Relaxed structures: Mo2SSe3

One point defect at a time was put into Mo2SSe3: Se vacancy (site 1 of 3); Se vacancy (site 2 of 3); Se-on-Mo antisite (site 2 of 3). The perfect cell has 36 atoms. Its lattice was held, and the atoms relaxed.

A neutral Se vacancy (site 1 of 3) in Mo2SSe3 (P-6m2), 36-atom cell, relaxed in r2SCAN+D3(BJ) (VASP):
{"group": "P31m", "cell": {"a": 5.658, "c": 25.676}, "sites": [["Mo", "1a", 0, 0, 0.0007], ["Mo", "1a", 0, 0, 0.5001], ["Mo", "2b", "1/3", "2/3", 0.0007], ["Mo", "2b", "1/3", "2/3", 0.5001], ["Mo", "3c", 0, 0.6667, 0.7547], ["Mo", "3c", 0, 0.6704, 0.2449], ["S", "3c", 0, 0.6666, 0.9413], ["S", "3c", 0, 0.6671, 0.0601], ["Se", "1a", 0, 0, 0.3089], ["Se", "1a", 0, 0, 0.6896], ["Se", "1a", 0, 0, 0.8197], ["Se", "2b", "1/3", "2/3", 0.1798], ["Se", "2b", "1/3", "2/3", 0.3096], ["Se", "2b", "1/3", "2/3", 0.6896], ["Se", "2b", "1/3", "2/3", 0.8197], ["Se", "3c", 0, 0.6666, 0.5651], ["Se", "3c", 0, 0.6668, 0.435]]}

A neutral Se vacancy (site 1 of 3) in Mo2SSe3 (P-6m2), 36-atom cell, relaxed in PBE+D3(BJ) (VASP):
{"group": "P31m", "cell": {"a": 5.618, "c": 25.134}, "sites": [["Mo", "1a", 0, 0, 0.0003], ["Mo", "1a", 0, 0, 0.5002], ["Mo", "2b", "1/3", "2/3", 0.0003], ["Mo", "2b", "1/3", "2/3", 0.5002], ["Mo", "3c", 0, 0.6667, 0.7545], ["Mo", "3c", 0, 0.6706, 0.2452], ["S", "3c", 0, 0.6667, 0.9392], ["S", "3c", 0, 0.667, 0.0614], ["Se", "1a", 0, 0, 0.3115], ["Se", "1a", 0, 0, 0.6873], ["Se", "1a", 0, 0, 0.8216], ["Se", "2b", "1/3", "2/3", 0.1779], ["Se", "2b", "1/3", "2/3", 0.3119], ["Se", "2b", "1/3", "2/3", 0.6873], ["Se", "2b", "1/3", "2/3", 0.8216], ["Se", "3c", 0, 0.6666, 0.5674], ["Se", "3c", 0, 0.6668, 0.433]]}

A neutral Se vacancy (site 2 of 3) in Mo2SSe3 (P-6m2), 36-atom cell, relaxed in r2SCAN+D3(BJ) (VASP):
{"group": "P31m", "cell": {"a": 5.658, "c": 25.676}, "sites": [["Mo", "1a", 0, 0, 0], ["Mo", "1a", 0, 0, 0.4993], ["Mo", "2b", "1/3", "2/3", 0.0001], ["Mo", "2b", "1/3", "2/3", 0.4991], ["Mo", "3c", 0, 0.6667, 0.7539], ["Mo", "3c", 0, 0.6705, 0.2465], ["S", "3c", 0, 0.6666, 0.9407], ["S", "3c", 0, 0.6668, 0.0594], ["Se", "1a", 0, 0, 0.1825], ["Se", "1a", 0, 0, 0.6888], ["Se", "1a", 0, 0, 0.8189], ["Se", "2b", "1/3", "2/3", 0.1819], ["Se", "2b", "1/3", "2/3", 0.3117], ["Se", "2b", "1/3", "2/3", 0.6888], ["Se", "2b", "1/3", "2/3", 0.8189], ["Se", "3c", 0, 0.6665, 0.5642], ["Se", "3c", 0, 0.6672, 0.4341]]}

A neutral Se vacancy (site 2 of 3) in Mo2SSe3 (P-6m2), 36-atom cell, relaxed in PBE+D3(BJ) (VASP):
{"group": "P31m", "cell": {"a": 5.618, "c": 25.134}, "sites": [["Mo", "1a", 0, 0, 0.4997], ["Mo", "1a", 0, 0, 0.9998], ["Mo", "2b", "1/3", "2/3", 0.4995], ["Mo", "2b", "1/3", "2/3", 0.9999], ["Mo", "3c", 0, 0.6667, 0.7539], ["Mo", "3c", 0, 0.6708, 0.2465], ["S", "3c", 0, 0.6666, 0.9388], ["S", "3c", 0, 0.6668, 0.0609], ["Se", "1a", 0, 0, 0.1801], ["Se", "1a", 0, 0, 0.6867], ["Se", "1a", 0, 0, 0.8211], ["Se", "2b", "1/3", "2/3", 0.1798], ["Se", "2b", "1/3", "2/3", 0.3138], ["Se", "2b", "1/3", "2/3", 0.6868], ["Se", "2b", "1/3", "2/3", 0.8211], ["Se", "3c", 0, 0.6665, 0.5668], ["Se", "3c", 0, 0.6673, 0.4324]]}

A neutral Se-on-Mo antisite (site 2 of 3) in Mo2SSe3 (P-6m2), 36-atom cell, relaxed in r2SCAN+D3(BJ) (VASP):
36
Lattice="4.9003 -2.8292 0 -4.9003 -2.8292 0 0 0 -25.6765" pbc="T T T"
Mo -3.273 -3.754 -25.638
Mo -0.005 -3.754 -25.642
Mo 3.263 -3.754 -25.638
S -0.005 -5.639 -24.116
S -1.638 -2.811 -24.116
S 1.628 -2.811 -24.116
Se -3.272 -3.752 -21.036
Se -0.005 -3.752 -21.036
Se 3.262 -3.752 -21.036
Mo -0.005 -5.638 -19.367
Mo -1.639 -2.809 -19.367
Mo 1.628 -2.809 -19.367
Se -3.272 -3.752 -17.699
Se -0.005 -3.752 -17.699
Se 3.262 -3.752 -17.699
Se -0.005 -5.633 -14.546
Se -1.638 -2.806 -14.545
Se 1.628 -2.806 -14.545
Mo -3.274 -3.748 -12.878
Mo -0.005 -3.749 -12.874
Mo 3.263 -3.748 -12.878
Se -0.005 -5.637 -11.203
Se -1.641 -2.805 -11.211
Se 1.631 -2.805 -11.211
Se -0.005 -3.613 -8.196
Se -3.071 -3.81 -8.013
Se 3.061 -3.81 -8.013
Mo -1.482 -2.864 -6.315
Mo 1.472 -2.864 -6.315
Se -0.005 -0.656 -6.308
Se -3.066 -3.812 -4.613
Se 3.055 -3.812 -4.613
Se -0.005 -3.608 -4.431
S -0.005 -5.642 -1.49
S -1.641 -2.81 -1.484
S 1.63 -2.81 -1.484

A neutral Se-on-Mo antisite (site 2 of 3) in Mo2SSe3 (P-6m2), 36-atom cell, relaxed in PBE+D3(BJ) (VASP):
36
Lattice="4.8653 -2.809 0 -4.8653 -2.809 0 0 0 -25.1345" pbc="T T T"
Mo -3.25 -3.729 -25.103
Mo -0.005 -3.731 -25.104
Mo 3.24 -3.729 -25.103
S -0.005 -5.602 -23.568
S -1.627 -2.794 -23.569
S 1.617 -2.794 -23.569
Se -3.249 -3.726 -20.645
Se -0.005 -3.726 -20.645
Se 3.238 -3.726 -20.645
Mo -0.005 -5.598 -18.958
Mo -1.627 -2.789 -18.958
Mo 1.617 -2.789 -18.958
Se -3.249 -3.725 -17.271
Se -0.005 -3.725 -17.271
Se 3.238 -3.725 -17.271
Se -0.005 -5.594 -14.287
Se -1.627 -2.787 -14.286
Se 1.616 -2.787 -14.286
Mo -3.25 -3.722 -12.599
Mo -0.005 -3.723 -12.596
Mo 3.24 -3.722 -12.599
Se -0.005 -5.597 -10.908
Se -1.627 -2.786 -10.913
Se 1.616 -2.786 -10.913
Se -0.005 -3.64 -8.041
Se -3.068 -3.765 -7.923
Se 3.057 -3.765 -7.923
Mo -1.49 -2.83 -6.186
Mo 1.479 -2.83 -6.186
Se -0.005 -0.611 -6.17
Se -3.057 -3.771 -4.441
Se 3.046 -3.771 -4.441
Se -0.005 -3.627 -4.323
S -0.005 -5.604 -1.505
S -1.626 -2.793 -1.502
S 1.616 -2.793 -1.502
